Relaxed structures: SnS2O8

Hydrostatic pressure was applied to SnS2O8. The atoms and the lattice relaxed at each pressure.

SnS2O8 (C2/m), at 1 GPa, relaxed in r2SCAN+rVV10 (VASP):
{"group": "C2/m", "cell": {"a": 9.56, "b": 6.075, "c": 4.717, "beta": 101.51}, "sites": [["O", "4i", 0.15, 0.5, 0.2355], ["O", "4i", 0.1676, 0, 0.3436], ["O", "8j", 0.122, 0.1925, 0.7735], ["S", "4i", 0.2001, 0, 0.6674], ["Sn", "2a", 0, 0, 0]]}

SnS2O8 (C2/m), at 1 GPa, relaxed in rev-vdW-DF2 (VASP):
{"group": "C2/m", "cell": {"a": 9.659, "b": 6.247, "c": 4.734, "beta": 101.43}, "sites": [["O", "4i", 0.1506, 0.5, 0.2317], ["O", "4i", 0.1708, 0, 0.3408], ["O", "8j", 0.1209, 0.1895, 0.7706], ["S", "4i", 0.2001, 0, 0.6668], ["Sn", "2a", 0, 0, 0]]}

SnS2O8 (C2/m), at 2 GPa, relaxed in r2SCAN+rVV10 (VASP):
{"group": "C2/m", "cell": {"a": 9.476, "b": 5.947, "c": 4.723, "beta": 101.87}, "sites": [["O", "4i", 0.1472, 0.5, 0.2333], ["O", "4i", 0.1685, 0, 0.3454], ["O", "8j", 0.1226, 0.1964, 0.7738], ["S", "4i", 0.2013, 0, 0.6689], ["Sn", "2a", 0, 0, 0]]}

SnS2O8 (C2/m), at 2 GPa, relaxed in rev-vdW-DF2 (VASP):
{"group": "C2/m", "cell": {"a": 9.568, "b": 6.089, "c": 4.739, "beta": 101.79}, "sites": [["O", "4i", 0.1477, 0.5, 0.2296], ["O", "4i", 0.1718, 0, 0.3424], ["O", "8j", 0.1214, 0.1942, 0.7707], ["S", "4i", 0.2013, 0, 0.6681], ["Sn", "2a", 0, 0, 0]]}

SnS2O8 (C2/m), at 3 GPa, relaxed in r2SCAN+rVV10 (VASP):
{"group": "C2/m", "cell": {"a": 9.412, "b": 5.837, "c": 4.729, "beta": 102.18}, "sites": [["O", "4i", 0.1452, 0.5, 0.2316], ["O", "4i", 0.169, 0, 0.347], ["O", "8j", 0.1229, 0.1999, 0.774], ["S", "4i", 0.202, 0, 0.67], ["Sn", "2a", 0, 0, 0]]}

SnS2O8 (C2/m), at 3 GPa, relaxed in rev-vdW-DF2 (VASP):
{"group": "C2/m", "cell": {"a": 9.496, "b": 5.96, "c": 4.745, "beta": 102.13}, "sites": [["O", "4i", 0.1454, 0.5, 0.2278], ["O", "4i", 0.1724, 0, 0.3441], ["O", "8j", 0.1217, 0.1981, 0.771], ["S", "4i", 0.2021, 0, 0.6694], ["Sn", "2a", 0, 0, 0]]}
